Relaxed structures: TiNb

In TiNb, every Nb atom was replaced by V or Ta. Each began in the structure of TiNb, and the atoms and the lattice relaxed within its symmetry.

TiV (Cmmm), unstable to distortion according to a learned potential, relaxed in PBE (VASP):
{"group": "Cmmm", "cell": {"a": 3.128, "b": 4.421, "c": 4.388}, "sites": [["Ti", "2c", 0, 0.5, 0.5], ["V", "2a", 0, 0, 0]]}

TiV (Cmmm), held on the lattice of TiNb, spin-polarized, relaxed in PBE (VASP):
{"group": "Cmmm", "cell": {"a": 3.269, "b": 4.63, "c": 4.639}, "sites": [["Ti", "2c", 0, 0.5, 0.5], ["V", "2a", 0, 0, 0]]}
